BaMgZn2Al2 (P-3m1)

The starting structure is a calculated one from the Alexandria database (agm004745256).

Method
r2SCAN: meta-GGA DFT (our DFT code), gave the structure
PBEsol: plane-wave DFT (our DFT code), relaxed for itself

Computing times, on virtual CPUs of a shared AMD EPYC server
Method | k-points | One run
r2SCAN (our DFT code) | 9×9×5 | 37 s on 1 CPU
PBEsol (our DFT code) | 9×9×5 | 29 s on 1 CPU
MS2 (GPAW) | 9×9×5 | not given
HSE06 (our DFT code) | 7×7×4 | 44 s on 2 CPUs
One run is the wall time to compute the 6-atom cell from scratch, at fixed geometry with those k-points, plus any analysis of its bands, orbitals and charges, which differs between methods.

The plasma energy is the unscreened one, from the bands' slopes on the Fermi surface, which was sampled on a fine grid of its own, and not on the k-mesh. It is not the plasmon's energy, which is shifted by transitions between bands. Among metals that have been measured, Drude fits to optical data mostly come within 10% of such values for simple and noble metals. They are up to about 40% lower for transition metals and their compounds, and lower still for strongly correlated ones. The mean over directions is a root mean square. The resistivity is only the part that phonons cause in a perfect, ordered crystal, by the Boltzmann equation with harmonic phonons and no thermal expansion. In tests, half of 74 compounds measured 1.1 to 2 times r2SCAN's value, or 1.2 to 2.1 times PBEsol's, in part from their defects. A quarter measured more, carbides often several times as much, and a few about a third less than was computed. The mean over directions is the inverse of the mean conductivity, and is near a polycrystal's value.

Structure
{"space_group": "P-3m1 (No. 164)", "abc_angstrom": [4.464, 4.464, 7.95], "angles": [90, 90, 120], "sites": [["Mg", "1b", 0, 0, 0.5], ["Al", "2d", 0.6667, 0.3333, 0.3124], ["Zn", "2d", 0.3333, 0.6667, 0.3185], ["Ba", "1a", 0, 0, 0]]}

Properties
Property | r2SCAN | PBEsol
Formation energy (eV/atom) | −0.217 | −0.186
Volume per atom (Å³) | 22.87 | 22.24
Resistivity from phonons at 300 K (mean over directions), in μΩ cm | 30.4 | 30.3
Drude plasma energy (mean over directions), in eV | 4.39 | 4.19

It has no band gap in r2SCAN. It has none in HSE06 either. GAM in the program VASP disagrees on the formation energy, giving 0.184 eV/atom.

Stability
At 0 K, r2SCAN finds no imaginary vibration in a supercell of 192 atoms.